Relaxed structures: VSnPtS6

In VSnPtS6, every Pt atom was replaced by Ti, Nb, Ta or Ir. Each began in the structure of VSnPtS6, and the atoms and the lattice relaxed within its symmetry.

VSnPtS6 (Cm), spin-polarized, relaxed in r2SCAN+D3(BJ) (VASP):
{"group": "Cm", "cell": {"a": 12.747, "b": 3.514, "c": 8.213, "beta": 102.6}, "sites": [["Pt", "2a", 0.4973, 0.5, 0.9987], ["S", "2a", 0.0193, 0.5, 0.8127], ["S", "2a", 0.1466, 0, 0.5529], ["S", "2a", 0.1844, 0, 0.1237], ["S", "2a", 0.3134, 0.5, 0.8541], ["S", "2a", 0.3675, 0.5, 0.476], ["S", "2a", 0.4681, 0, 0.1798], ["Sn", "2a", 0.1667, 0.5, 0.3386], ["V", "2a", 0.3367, 0, 0.6635]]}

VSnPtS6 (Cm), spin-polarized, relaxed in rev-vdW-DF2 (VASP):
{"group": "Cm", "cell": {"a": 12.516, "b": 3.519, "c": 8.191, "beta": 101.06}, "sites": [["Pt", "2a", 0.497, 0.5, 0.9978], ["S", "2a", 0.0216, 0.5, 0.8074], ["S", "2a", 0.1457, 0, 0.5595], ["S", "2a", 0.1864, 0, 0.1175], ["S", "2a", 0.31, 0.5, 0.8544], ["S", "2a", 0.3704, 0.5, 0.4779], ["S", "2a", 0.4645, 0, 0.1802], ["Sn", "2a", 0.1675, 0.5, 0.338], ["V", "2a", 0.3369, 0, 0.6671]]}

VSnTiS6 (Cm), spin-polarized, relaxed in r2SCAN+D3(BJ) (VASP):
{"group": "Cm", "cell": {"a": 13.003, "b": 3.454, "c": 8.285, "beta": 105.11}, "sites": [["S", "2a", 0.0257, 0.5, 0.809], ["S", "2a", 0.1503, 0, 0.5411], ["S", "2a", 0.1846, 0, 0.119], ["S", "2a", 0.3044, 0.5, 0.8484], ["S", "2a", 0.3674, 0.5, 0.4895], ["S", "2a", 0.464, 0, 0.1851], ["Sn", "2a", 0.1689, 0.5, 0.3328], ["Ti", "2a", 0.4877, 0.5, 0.9956], ["V", "2a", 0.3471, 0, 0.6795]]}

VSnTiS6 (Cm), spin-polarized, relaxed in rev-vdW-DF2 (VASP):
{"group": "Cm", "cell": {"a": 12.846, "b": 3.439, "c": 8.265, "beta": 104.36}, "sites": [["S", "2a", 0.0276, 0.5, 0.8043], ["S", "2a", 0.1516, 0, 0.5486], ["S", "2a", 0.1843, 0, 0.1114], ["S", "2a", 0.3015, 0.5, 0.8501], ["S", "2a", 0.3705, 0.5, 0.4915], ["S", "2a", 0.4607, 0, 0.1847], ["Sn", "2a", 0.1681, 0.5, 0.3318], ["Ti", "2a", 0.487, 0.5, 0.9937], ["V", "2a", 0.3486, 0, 0.6837]]}

VSnNbS6 (Cm), spin-polarized, relaxed in r2SCAN+D3(BJ) (VASP):
{"group": "Cm", "cell": {"a": 13.213, "b": 3.473, "c": 8.277, "beta": 104.49}, "sites": [["Nb", "2a", 0.4792, 0.5, 0.9805], ["S", "2a", 0.0269, 0.5, 0.8049], ["S", "2a", 0.1526, 0, 0.5431], ["S", "2a", 0.1847, 0, 0.1217], ["S", "2a", 0.3003, 0.5, 0.8592], ["S", "2a", 0.3678, 0.5, 0.49], ["S", "2a", 0.4705, 0, 0.1894], ["Sn", "2a", 0.1762, 0.5, 0.3359], ["V", "2a", 0.3418, 0, 0.6753]]}

VSnNbS6 (Cm), spin-polarized, relaxed in rev-vdW-DF2 (VASP):
{"group": "Cm", "cell": {"a": 12.955, "b": 3.427, "c": 8.314, "beta": 104.64}, "sites": [["Nb", "2a", 0.4838, 0.5, 0.9753], ["S", "2a", 0.0286, 0.5, 0.7942], ["S", "2a", 0.1543, 0, 0.5538], ["S", "2a", 0.1866, 0, 0.1137], ["S", "2a", 0.2959, 0.5, 0.8606], ["S", "2a", 0.3704, 0.5, 0.4977], ["S", "2a", 0.4663, 0, 0.1853], ["Sn", "2a", 0.1734, 0.5, 0.3329], ["V", "2a", 0.3407, 0, 0.6865]]}

VSnTaS6 (Cm), spin-polarized, relaxed in rev-vdW-DF2 (VASP):
{"group": "Cm", "cell": {"a": 13.001, "b": 3.433, "c": 8.352, "beta": 104.76}, "sites": [["S", "2a", 0.0282, 0.5, 0.7965], ["S", "2a", 0.1541, 0, 0.5527], ["S", "2a", 0.1851, 0, 0.1139], ["S", "2a", 0.2974, 0.5, 0.8613], ["S", "2a", 0.3706, 0.5, 0.4977], ["S", "2a", 0.4664, 0, 0.1832], ["Sn", "2a", 0.1747, 0.5, 0.3343], ["Ta", "2a", 0.4842, 0.5, 0.9768], ["V", "2a", 0.3393, 0, 0.6837]]}

VSnIrS6 (Cm), relaxed in rev-vdW-DF2 (VASP):
{"group": "Cm", "cell": {"a": 12.955, "b": 3.493, "c": 8.041, "beta": 106.36}, "sites": [["Ir", "2a", 0.4853, 0.5, 0.9679], ["S", "2a", 0.031, 0.5, 0.7949], ["S", "2a", 0.1514, 0, 0.5564], ["S", "2a", 0.1781, 0, 0.1105], ["S", "2a", 0.2976, 0.5, 0.8594], ["S", "2a", 0.3675, 0.5, 0.4982], ["S", "2a", 0.4668, 0, 0.1617], ["Sn", "2a", 0.1685, 0.5, 0.3386], ["V", "2a", 0.3538, 0, 0.7124]]}
